Relaxed structures: Hf5C4N

One point defect at a time was put into Hf5C4N: N-on-C antisite (site 2 of 2); Hf vacancy (next to 4 C and 2 N); O interstitial. The perfect cell has 30 atoms. Its lattice was held, and the atoms relaxed.

A neutral N-on-C antisite (site 2 of 2) in Hf5C4N (C2/m), 30-atom cell, relaxed in r2SCAN:
30
Lattice="-5.4159 -4.9021 -0.0007 -5.4159 4.9021 -0.0007 3.9379 0 -6.964" pbc="T T T"
N -1.479 -1.629 -6.956
N -1.492 1.634 -6.959
N -1.479 4.897 -6.956
Hf -2.969 -3.268 -6.259
Hf -2.966 -0.009 -6.259
Hf -2.966 3.277 -6.259
C -4.423 -1.624 -5.59
C 0.993 -0.01 -5.589
N -4.415 1.634 -5.597
Hf -0.5 -1.625 -4.858
Hf -5.916 -0.009 -4.859
Hf -0.495 1.634 -4.868
C -1.95 -3.268 -4.199
C -1.964 -0.002 -4.199
C -1.964 3.27 -4.199
Hf -3.449 -1.633 -3.486
Hf 1.967 -0.001 -3.485
Hf -3.439 1.634 -3.468
C -4.926 -3.268 -2.762
C -4.931 0.003 -2.785
C -4.931 3.265 -2.785
Hf -6.4 -1.635 -2.097
Hf -0.984 0.001 -2.097
Hf -6.399 1.634 -2.097
C -2.472 -1.64 -1.363
C -7.888 0.006 -1.363
C -2.474 1.634 -1.386
Hf -3.93 -3.268 -0.732
Hf -3.922 -0.001 -0.707
Hf -3.922 3.27 -0.707

A neutral N-on-C antisite (site 2 of 2) in Hf5C4N (C2/m), 30-atom cell, relaxed in PBEsol:
30
Lattice="-5.3804 -4.8689 -0.0011 -5.3804 4.8689 -0.0011 3.9116 0 -6.9172" pbc="T T T"
N -1.47 -1.618 -6.911
N -1.481 1.623 -6.913
N -1.47 4.864 -6.911
Hf -2.946 -3.246 -6.221
Hf -2.944 -0.006 -6.219
Hf -2.944 3.252 -6.219
C -4.396 -1.614 -5.55
N -4.389 1.623 -5.557
C 0.985 -0.009 -5.549
Hf -0.495 -1.617 -4.831
Hf -5.875 -0.006 -4.832
Hf -0.492 1.623 -4.839
C -1.941 -3.246 -4.168
C -1.953 -0.002 -4.168
C -1.953 3.248 -4.168
Hf -3.426 -1.622 -3.462
Hf 1.954 -0.001 -3.461
Hf -3.418 1.623 -3.449
C -4.897 0.003 -2.768
C -4.897 3.243 -2.768
C -4.893 -3.246 -2.747
Hf -6.358 -1.624 -2.081
Hf -0.978 0.001 -2.08
Hf -6.357 1.623 -2.08
C -2.454 -1.628 -1.357
C -7.835 0.005 -1.359
C -2.456 1.623 -1.378
Hf -3.908 -3.246 -0.719
Hf -3.901 -0.001 -0.7
Hf -3.901 3.247 -0.7

A neutral Hf vacancy (next to 4 C and 2 N) in Hf5C4N (C2/m), 30-atom cell, relaxed in r2SCAN:
29
Lattice="-5.4159 -4.9021 -0.0007 -5.4159 4.9021 -0.0007 3.9379 0 -6.964" pbc="T T T"
N -1.568 -1.736 -6.894
N -1.568 1.736 -6.894
Hf -3.011 -3.297 -6.274
Hf -2.898 0 -6.306
Hf -3.011 3.297 -6.274
C -4.449 -1.65 -5.612
C -4.449 1.65 -5.612
C 1.007 0 -5.45
Hf -0.504 -1.624 -4.929
Hf -5.908 0 -4.895
Hf -0.504 1.624 -4.929
C -1.964 -3.265 -4.19
C -1.968 0 -4.197
C -1.964 3.265 -4.19
Hf -8.861 0 -3.467
Hf -3.435 -1.622 -3.443
Hf -3.435 1.622 -3.443
C -4.968 0 -2.901
C -4.903 -3.25 -2.748
C -4.903 3.25 -2.748
Hf -6.344 -1.609 -2.079
Hf -1.021 0 -2.055
Hf -6.344 1.609 -2.079
C -2.395 -1.71 -1.432
C -7.849 0 -1.354
C -2.395 1.71 -1.432
Hf -3.925 -3.207 -0.704
Hf -3.925 3.207 -0.704
N -0.05 0 -0.025

A neutral Hf vacancy (next to 4 C and 2 N) in Hf5C4N (C2/m), 30-atom cell, relaxed in PBEsol:
29
Lattice="-5.3804 -4.8689 -0.0011 -5.3804 4.8689 -0.0011 3.9116 0 -6.9172" pbc="T T T"
N -1.55 -1.717 -6.858
N -1.55 1.717 -6.858
Hf -2.878 0 -6.261
Hf -2.988 -3.275 -6.233
Hf -2.988 3.275 -6.233
C -4.416 -1.635 -5.568
C -4.416 1.635 -5.568
C 0.995 0 -5.429
Hf -0.501 -1.615 -4.892
Hf -5.871 0 -4.868
Hf -0.501 1.615 -4.892
C -1.953 -3.242 -4.161
C -1.956 0 -4.169
C -1.953 3.242 -4.161
Hf -3.414 -1.612 -3.428
Hf -8.802 0 -3.442
Hf -3.414 1.612 -3.428
C -4.929 0 -2.862
C -4.875 -3.232 -2.736
C -4.875 3.232 -2.736
Hf -6.306 -1.599 -2.061
Hf -6.306 1.599 -2.061
Hf -1.008 0 -2.048
C -2.387 -1.688 -1.417
C -7.802 0 -1.354
C -2.387 1.688 -1.417
Hf -3.907 -3.193 -0.695
Hf -3.907 3.193 -0.695
N -0.036 0 -0.018

A neutral O interstitial in Hf5C4N (C2/m), 30-atom cell, relaxed in r2SCAN:
31
Lattice="-5.4159 -4.9021 -0.0007 -5.4159 4.9021 -0.0007 3.9379 0 -6.964" pbc="T T T"
N -6.883 -0.011 -6.958
Hf -2.99 -0.002 -6.318
Hf -2.959 3.25 -6.26
Hf -2.962 -3.274 -6.223
C -4.417 -1.647 -5.592
C 0.993 -0.017 -5.594
C -4.419 1.616 -5.6
Hf -0.436 -1.673 -4.968
Hf -5.925 -0.009 -4.871
Hf -0.491 1.665 -4.918
C -2.006 0.144 -4.33
C -1.969 -3.35 -4.221
C -1.959 3.257 -4.203
Hf -3.557 -1.692 -3.489
O -1.669 -0.937 -3.521
Hf -3.467 1.668 -3.483
Hf -3.443 4.876 -3.491
C -4.938 -3.284 -2.762
C -4.928 -0.015 -2.78
C -4.843 3.235 -2.735
Hf -6.402 -1.639 -2.088
Hf -6.381 1.61 -2.093
Hf -0.904 0.063 -1.945
C -7.872 -0.011 -1.389
C -2.44 1.62 -1.373
C -2.488 -1.665 -1.295
Hf -3.889 -3.263 -0.718
Hf -3.898 -0.025 -0.72
Hf -3.903 3.244 -0.72
N -5.397 -1.644 -0.009
N -5.409 1.629 -0.01

A neutral O interstitial in Hf5C4N (C2/m), 30-atom cell, relaxed in PBEsol:
31
Lattice="-5.3804 -4.8689 -0.0011 -5.3804 4.8689 -0.0011 3.9116 0 -6.9172" pbc="T T T"
N -6.836 -0.008 -6.909
Hf -2.965 -0.004 -6.278
Hf -2.939 -3.248 -6.187
Hf -2.933 3.228 -6.22
C -4.391 -1.633 -5.554
C 0.989 -0.015 -5.557
C -4.384 1.601 -5.562
Hf -0.424 -1.666 -4.945
Hf -0.487 1.652 -4.886
Hf -5.885 -0.008 -4.843
C -1.989 0.131 -4.28
C -1.958 -3.324 -4.189
C -1.948 3.233 -4.171
Hf -3.541 -1.68 -3.465
O -1.651 -0.953 -3.497
Hf -3.443 1.655 -3.458
Hf -3.425 4.846 -3.468
C -4.899 -0.012 -2.764
C -4.908 -3.261 -2.745
C -4.816 3.217 -2.723
Hf -6.361 -1.627 -2.072
Hf -6.34 1.599 -2.075
Hf -0.903 0.064 -1.932
C -7.822 -0.009 -1.382
C -2.428 1.615 -1.364
C -2.47 -1.65 -1.296
Hf -3.872 -3.244 -0.713
Hf -3.878 -0.02 -0.714
Hf -3.883 3.226 -0.71
N -5.362 -1.632 -0.014
N -5.374 1.617 -0.011
